DyNiGa3 (Cmcm)

The starting structure is that of SrPdGa3 (Cmcm), with Sr replaced by Dy, and Pd replaced by Ni.

VASP relaxed the atoms and the lattice in PBE, with PBE PAW potentials (Ni_pv, Ga_d, Dy_3), a 520 eV cutoff, Gaussian smearing of 0.1 eV and 5×5×5 k-points along the computed cell's own vectors. The spins are collinear and spin–orbit coupling is left out, so no moment has an orbital part. An atom's moment is the part within a sphere round it, so the atoms' moments needn't add up to the cell's.

Computing times, on virtual CPUs of a shared Intel Xeon server
Method | k-points | Work | Runs | Total CPU time
PBE (VASP) | 5×5×5 | 1 cell of 10 atoms, relaxed | 8 | 4.5 h
A total includes any relaxation, mostly from another method's geometry, and further runs for band edges, spin states, other properties or references, whose cells and meshes can differ.

The 4f electrons of Dy are frozen in the core, as in Dy³⁺, so no computed moment includes theirs. By Hund's rules the free ion has 10 μB, from spin and orbit together, and a crystal's field can lower that. The PBE formation energy is against the pure elements, each relaxed by the same method, and has no fitted corrections. In a test on known compounds, such values lay typically 0.05 eV per atom from measured enthalpies, and over 0.18 in one case of ten. It doesn't show whether the crystal is stable against other compounds.

The crystal is orthorhombic (Cmcm). Its 10-atom cell in POSCAR format:
DyNiGa3
1.0
2.9619 -5.088 0
2.9619 5.088 0
0 0 5.844
Ni Ga Dy
2 6 2
Direct
0.889 0.111 0.75
0.111 0.889 0.25
0.6639 0.3361 0.75
0.3361 0.6639 0.25
0.7437 0.7437 0
0.7437 0.7437 0.5
0.2563 0.2563 0
0.2563 0.2563 0.5
0.2459 0.7541 0.75
0.7541 0.2459 0.25

Spin moments in μB, without the 4f electrons of Dy, in the same order of atoms:
PBE: 0.00 0.00 0.00 0.00 0.00 0.00 0.00 0.00 0.00 0.00

Net spin moment of the 10-atom cell, without the 4f electrons of Dy: PBE gives 0.00 μB
Formation energy: PBE gives −0.573 eV/atom
Volume: PBE gives 17.61 Å³ per atom

In PBE the state given has no atom with a moment of 0.1 μB or more, and no gap or one of under 0.1 eV. Its spins started with sizes of 1.5 μB on Ni. The crystal was first relaxed from a start with parallel spins, and two other patterns of signs were then tried at that geometry. Both ended with much the same moments as the first. An order that wasn't tried may lie lower. The relaxation kept the symmetry of the atoms and their starting spins. Any distortions of under 0.02 Å were then averaged out.